Relaxed structures: PtBi2

In PtBi2, every Bi atom was replaced by P, As or Sb. Each began in the structure of PtBi2, and the atoms and the lattice relaxed within its symmetry.

PtSb2 (Pa-3), held on the lattice of PtBi2, relaxed in PBEsol:
{"group": "Pa-3", "cell": {"a": 6.722}, "sites": [["Pt", "4a", 0, 0, 0], ["Sb", "8c", 0.1248, 0.6248, 0.8752]]}
